Relaxed structures: Mg6LaSc

In Mg6LaSc, every Sc atom was replaced by Ti, Zr or Hf. Each began in the structure of Mg6LaSc, and the atoms and the lattice relaxed within its symmetry.

Mg6LaSc (P4/mmm), relaxed in LDA (VASP):
{"group": "P4/mmm", "cell": {"a": 5.061, "c": 7.195}, "sites": [["La", "1a", 0, 0, 0], ["Mg", "1b", 0, 0, 0.5], ["Mg", "1c", 0.5, 0.5, 0], ["Mg", "4i", 0, 0.5, 0.2677], ["Sc", "1d", 0.5, 0.5, 0.5]]}

Mg6LaSc (P4/mmm), relaxed in r2SCAN-L (VASP):
{"group": "P4/mmm", "cell": {"a": 5.126, "c": 7.293}, "sites": [["La", "1a", 0, 0, 0], ["Mg", "1b", 0, 0, 0.5], ["Mg", "1c", 0.5, 0.5, 0], ["Mg", "4i", 0, 0.5, 0.2704], ["Sc", "1d", 0.5, 0.5, 0.5]]}

Mg6LaSc (P4/mmm), relaxed in TPSS (VASP):
{"group": "P4/mmm", "cell": {"a": 5.147, "c": 7.352}, "sites": [["La", "1a", 0, 0, 0], ["Mg", "1b", 0, 0, 0.5], ["Mg", "1c", 0.5, 0.5, 0], ["Mg", "4i", 0, 0.5, 0.268], ["Sc", "1d", 0.5, 0.5, 0.5]]}

Mg6LaSc (P4/mmm), relaxed in BLYP (SIESTA):
{"group": "P4/mmm", "cell": {"a": 5.197, "c": 7.428}, "sites": [["La", "1a", 0, 0, 0], ["Mg", "1b", 0, 0, 0.5], ["Mg", "1c", 0.5, 0.5, 0], ["Mg", "4i", 0, 0.5, 0.2716], ["Sc", "1d", 0.5, 0.5, 0.5]]}

Mg6LaTi (P4/mmm), spin-polarized, not the ground state, relaxed in PBEsol (our DFT code):
{"group": "P4/mmm", "cell": {"a": 5.071, "c": 7.159}, "sites": [["La", "1a", 0, 0, 0], ["Mg", "1b", 0, 0, 0.5], ["Mg", "1c", 0.5, 0.5, 0], ["Mg", "4i", 0, 0.5, 0.2787], ["Ti", "1d", 0.5, 0.5, 0.5]]}

Mg6LaTi (P4/mmm), spin-polarized, not the ground state, relaxed in LDA (VASP) (doubtful):
{"group": "P4/mmm", "cell": {"a": 5.005, "c": 7.057}, "sites": [["La", "1a", 0, 0, 0], ["Mg", "1b", 0, 0, 0.5], ["Mg", "1c", 0.5, 0.5, 0], ["Mg", "4i", 0, 0.5, 0.2789], ["Ti", "1d", 0.5, 0.5, 0.5]]}

Mg6LaTi (P4/mmm), spin-polarized, not the ground state, relaxed in TPSS (VASP):
{"group": "P4/mmm", "cell": {"a": 5.108, "c": 7.191}, "sites": [["La", "1a", 0, 0, 0], ["Mg", "1b", 0, 0, 0.5], ["Mg", "1c", 0.5, 0.5, 0], ["Mg", "4i", 0, 0.5, 0.2788], ["Ti", "1d", 0.5, 0.5, 0.5]]}

Mg6LaTi (P4/mmm), spin-polarized, not the ground state, relaxed in BLYP (SIESTA):
{"group": "P4/mmm", "cell": {"a": 5.145, "c": 7.326}, "sites": [["La", "1a", 0, 0, 0], ["Mg", "1b", 0, 0, 0.5], ["Mg", "1c", 0.5, 0.5, 0], ["Mg", "4i", 0, 0.5, 0.2814], ["Ti", "1d", 0.5, 0.5, 0.5]]}

Mg6LaZr (P4/mmm), relaxed in PBEsol (our DFT code):
{"group": "P4/mmm", "cell": {"a": 5.131, "c": 7.136}, "sites": [["La", "1a", 0, 0, 0], ["Mg", "1b", 0, 0, 0.5], ["Mg", "1c", 0.5, 0.5, 0], ["Mg", "4i", 0, 0.5, 0.2712], ["Zr", "1d", 0.5, 0.5, 0.5]]}

Mg6LaZr (P4/mmm), relaxed in LDA (VASP):
{"group": "P4/mmm", "cell": {"a": 5.075, "c": 7.039}, "sites": [["La", "1a", 0, 0, 0], ["Mg", "1b", 0, 0, 0.5], ["Mg", "1c", 0.5, 0.5, 0], ["Mg", "4i", 0, 0.5, 0.2707], ["Zr", "1d", 0.5, 0.5, 0.5]]}

Mg6LaZr (P4/mmm), relaxed in r2SCAN-L (VASP):
{"group": "P4/mmm", "cell": {"a": 5.132, "c": 7.169}, "sites": [["La", "1a", 0, 0, 0], ["Mg", "1b", 0, 0, 0.5], ["Mg", "1c", 0.5, 0.5, 0], ["Mg", "4i", 0, 0.5, 0.2727], ["Zr", "1d", 0.5, 0.5, 0.5]]}

Mg6LaZr (P4/mmm), relaxed in TPSS (VASP):
{"group": "P4/mmm", "cell": {"a": 5.155, "c": 7.193}, "sites": [["La", "1a", 0, 0, 0], ["Mg", "1b", 0, 0, 0.5], ["Mg", "1c", 0.5, 0.5, 0], ["Mg", "4i", 0, 0.5, 0.2713], ["Zr", "1d", 0.5, 0.5, 0.5]]}

Mg6LaZr (P4/mmm), relaxed in BLYP (SIESTA):
{"group": "P4/mmm", "cell": {"a": 5.215, "c": 7.277}, "sites": [["La", "1a", 0, 0, 0], ["Mg", "1b", 0, 0, 0.5], ["Mg", "1c", 0.5, 0.5, 0], ["Mg", "4i", 0, 0.5, 0.274], ["Zr", "1d", 0.5, 0.5, 0.5]]}

Mg6LaHf (P4/mmm), relaxed in PBEsol (our DFT code):
{"group": "P4/mmm", "cell": {"a": 5.116, "c": 7.17}, "sites": [["Hf", "1d", 0.5, 0.5, 0.5], ["La", "1a", 0, 0, 0], ["Mg", "1b", 0, 0, 0.5], ["Mg", "1c", 0.5, 0.5, 0], ["Mg", "4i", 0, 0.5, 0.2732]]}

Mg6LaHf (P4/mmm), relaxed in LDA (VASP):
{"group": "P4/mmm", "cell": {"a": 5.058, "c": 7.07}, "sites": [["Hf", "1d", 0.5, 0.5, 0.5], ["La", "1a", 0, 0, 0], ["Mg", "1b", 0, 0, 0.5], ["Mg", "1c", 0.5, 0.5, 0], ["Mg", "4i", 0, 0.5, 0.2731]]}

Mg6LaHf (P4/mmm), relaxed in r2SCAN-L (VASP):
{"group": "P4/mmm", "cell": {"a": 5.113, "c": 7.197}, "sites": [["Hf", "1d", 0.5, 0.5, 0.5], ["La", "1a", 0, 0, 0], ["Mg", "1b", 0, 0, 0.5], ["Mg", "1c", 0.5, 0.5, 0], ["Mg", "4i", 0, 0.5, 0.2752]]}

Mg6LaHf (P4/mmm), relaxed in TPSS (VASP):
{"group": "P4/mmm", "cell": {"a": 5.14, "c": 7.221}, "sites": [["Hf", "1d", 0.5, 0.5, 0.5], ["La", "1a", 0, 0, 0], ["Mg", "1b", 0, 0, 0.5], ["Mg", "1c", 0.5, 0.5, 0], ["Mg", "4i", 0, 0.5, 0.2735]]}

Mg6LaHf (P4/mmm), relaxed in BLYP (SIESTA):
{"group": "P4/mmm", "cell": {"a": 5.176, "c": 7.331}, "sites": [["Hf", "1d", 0.5, 0.5, 0.5], ["La", "1a", 0, 0, 0], ["Mg", "1b", 0, 0, 0.5], ["Mg", "1c", 0.5, 0.5, 0], ["Mg", "4i", 0, 0.5, 0.2768]]}
